Relaxed structures: Sn3S5Se

The amount of I in a sheet of Sn3S5Se was varied, by putting it in place of one S atom (site 1 of 2) in cells of 36 and 9 atoms. In each cell the atoms and the in-plane lattice relaxed.

A sheet of Sn3S5Se, relaxed in PBE (VASP):
9
Lattice="6.4544 0 0 -3.2272 5.5897 0 0 0 16.1013" pbc="T T F"
Se 0 3.726 6.493
S 0 0 6.66
S 3.227 1.863 6.66
Sn 4.313 0.018 8.129
Sn 1.086 1.845 8.129
Sn 4.282 3.726 8.129
S -1.072 1.87 9.601
S 2.144 3.726 9.601
S -1.072 5.583 9.601

A sheet of Sn3S5Se, relaxed in LDA (SIESTA):
9
Lattice="6.3524 0 0 -3.1762 5.5013 0 0 0 16.1013" pbc="T T F"
Se 0 3.668 6.492
S 0 0 6.652
S 3.176 1.834 6.652
Sn 4.245 0.017 8.128
Sn 1.069 1.817 8.128
Sn 4.215 3.668 8.128
S -1.054 1.842 9.607
S 2.108 3.668 9.607
S -1.054 5.493 9.607

I substituting for S (site 1 of 2) in a sheet of Sn3S5Se, 5% I, relaxed in PBE (VASP):
36
Lattice="12.9923 -0.0013 0 -6.4973 11.251 0 0 0 16.1013" pbc="T T F"
Se 3.231 9.347 6.441
Se 6.533 3.728 6.46
Se -3.286 9.397 6.46
S 6.529 0.016 6.627
S 3.286 1.875 6.602
Se -0.021 3.715 6.578
S 3.217 5.608 6.626
S -3.267 5.658 6.602
S 0 7.465 6.626
S 6.493 7.537 6.627
S 12.967 0.033 6.752
S 9.786 1.869 6.752
Sn 4.378 0.007 8.086
Sn 1.245 1.854 8.109
Sn 7.583 1.855 8.134
Sn 4.343 3.761 8.085
Sn 10.727 3.879 8.109
Sn 1.096 5.649 8.131
Sn 7.561 5.669 8.086
Sn -2.163 7.518 8.085
Sn 4.331 7.451 8.09
Sn 1.039 9.352 8.09
Sn 7.558 9.369 8.134
Sn 4.266 11.14 8.122
S 5.433 1.88 9.57
S 2.206 3.776 9.588
S 8.606 3.778 9.589
S 5.416 5.618 9.567
S -1.081 5.674 9.588
S -4.336 7.521 9.57
S 2.159 7.491 9.574
S 5.407 9.319 9.596
S -1.091 9.375 9.567
S -4.28 11.218 9.589
S 2.119 11.218 9.596
I -1.082 1.876 10.201

I substituting for S (site 1 of 2) in a sheet of Sn3S5Se, 5% I, relaxed in LDA (SIESTA):
36
Lattice="12.7815 -0.0008 0 -6.3915 11.0687 0 0 0 16.1013" pbc="T T F"
Se 3.174 9.188 6.441
Se 6.427 3.671 6.466
Se -3.23 9.246 6.466
S 6.423 0.015 6.627
S 3.242 1.845 6.598
Se -0.018 3.658 6.563
S 3.166 5.515 6.625
S -3.219 5.575 6.598
S -0.002 7.344 6.625
S 6.387 7.414 6.627
S 12.76 0.029 6.73
S 9.623 1.841 6.73
Sn 4.306 0.008 8.093
Sn 1.219 1.824 8.097
Sn 7.461 1.826 8.137
Sn 4.273 3.699 8.092
Sn 10.556 3.812 8.097
Sn 1.077 5.556 8.133
Sn 7.44 5.577 8.093
Sn 4.26 7.332 8.095
Sn -2.129 7.395 8.092
Sn 1.024 9.2 8.095
Sn 7.437 9.218 8.137
Sn 4.2 10.964 8.109
S 5.342 1.852 9.584
S 2.161 3.709 9.594
S 8.472 3.714 9.596
S 5.329 5.526 9.581
S -1.064 5.571 9.594
S -4.262 7.397 9.584
S 2.128 7.375 9.585
S -1.074 9.223 9.581
S 5.316 9.176 9.601
S -4.215 11.039 9.596
S 2.093 11.036 9.601
I -1.063 1.849 10.145

I substituting for S (site 1 of 2) in a sheet of Sn3S5Se, 20% I, relaxed in PBE (VASP):
9
Lattice="6.6321 0.0035 0 -3.313 5.7453 0 0 0 16.1013" pbc="T T F"
Se -0.028 3.779 6.451
S 6.587 0.061 6.633
S 3.389 1.907 6.633
Sn 1.254 1.901 8.038
Sn 4.337 3.954 8.038
Sn 1.051 5.649 8.033
S 2.207 3.842 9.541
S -1.091 5.746 9.541
I 5.522 1.909 10.094

I substituting for S (site 1 of 2) in a sheet of Sn3S5Se, 20% I, relaxed in PBEsol (GPAW):
9
Lattice="6.5145 0.002 0 -3.2556 5.6427 0 0 0 16.1013" pbc="T T F"
Se -0.03 3.709 6.467
S 6.474 0.06 6.639
S 3.328 1.876 6.639
Sn 1.225 1.867 8.04
Sn 4.262 3.877 8.04
Sn 1.033 5.55 8.037
S 2.167 3.768 9.539
S -1.077 5.641 9.539
I 5.426 1.877 10.062

I substituting for S (site 1 of 2) in a sheet of Sn3S5Se, 20% I, relaxed in LDA (SIESTA):
9
Lattice="6.5123 0.0028 0 -3.2537 5.6412 0 0 0 16.1013" pbc="T T F"
Se -0.029 3.709 6.454
S 6.471 0.062 6.626
S 3.329 1.876 6.626
Sn 1.223 1.866 8.041
Sn 4.261 3.874 8.041
Sn 1.036 5.554 8.042
S 2.164 3.767 9.555
S -1.075 5.637 9.555
I 5.425 1.879 10.06
